Trigonal Si2SeS3 from first principles

Si2SeS3 was modelled from SiS2 (P-3m1) by replacing 25% of the S by Se in an ordered pattern.

We optimised the atoms and lattice with plane-wave HSE06+D3 in VASP, keeping the symmetry. We then ran RPA@r2SCAN (VASP) on the result. For comparison we relaxed it with r2SCAN+D3(BJ) (our DFT code).

Computing times, on virtual CPUs of a shared AMD EPYC server
Method | k-points | One run
HSE06+D3 (VASP) | 3×3×3 | not given
r2SCAN+D3(BJ) (our DFT code) | 5×5×5 | 30 s on 1 CPU
r2SCAN+D4 (VASP) | 5×5×5 | not given
RPA@r2SCAN (VASP) | n/a | not given
One run is the wall time to compute the 12-atom cell from scratch, at fixed geometry with those k-points, plus any analysis of its bands, orbitals and charges, which differs between methods. Semilocal runs correct the energies, forces and stresses of HSE06+D3 (VASP) for a coarse k-mesh, and a single run's time leaves them out. The RPA's time for a cell covers about twenty starts of its program, on the primitive cell and several k-meshes, which count as one run.

The formation energy's elemental references include the S8 molecule. The RPA's numerical error is about 5 meV per atom in a crystal with a clear gap and 15 in one without, or at times three times that, so it doesn't resolve smaller differences. HSE06+D3 (VASP): In tests on layered crystals, this functional mostly had a layer's own lattice within 1%, but put the layers 2 to 3% too far apart. The HSE06+D3 k-mesh is coarse, which can put its gap about 0.05 eV off.

{"space_group": "P-3m1 (No. 164)", "abc_angstrom": [6.611, 6.611, 6.08], "angles": [90, 90, 120], "sites": [["Si", "1a", 0, 0, 0], ["Si", "3e", 0, 0.5, 0], ["S", "6i", 0.1676, 0.3352, 0.2109], ["Se", "2d", 0.6667, 0.3333, 0.242]]}

At 0 K, HSE06+D3 finds no imaginary vibration at the zone centre. Its HSE06+D3 energy of mixing from SiS2 and SiSe2 in the P-3m1 structure is +12 meV/atom. In RPA@r2SCAN (VASP), at the HSE06+D3 geometry, this crystal's energy of mixing from SiS2 and SiSe2 in the P-3m1 structure is 25.8 meV/atom.

Property | Method and value
Band gap (eV) | HSE06+D3 gives 1.81, r2SCAN+D3(BJ) gives 1.34
Formation energy (eV/atom) | r2SCAN+D3(BJ) gives −0.642, RPA@r2SCAN gives −0.664
Volume per atom (Å³) | HSE06+D3 gives 19.18, r2SCAN+D3(BJ) gives 19.00
Harmonic-mean electron mass (m_e) | r2SCAN+D3(BJ) gives 0.385
Harmonic-mean hole mass (m_e) | r2SCAN+D3(BJ) gives 0.51

In HSE06+D3 the gap is indirect; the conduction edge is mainly Si s and S p. LDA in the program VASP disagrees on the band gap, giving 0.84 eV.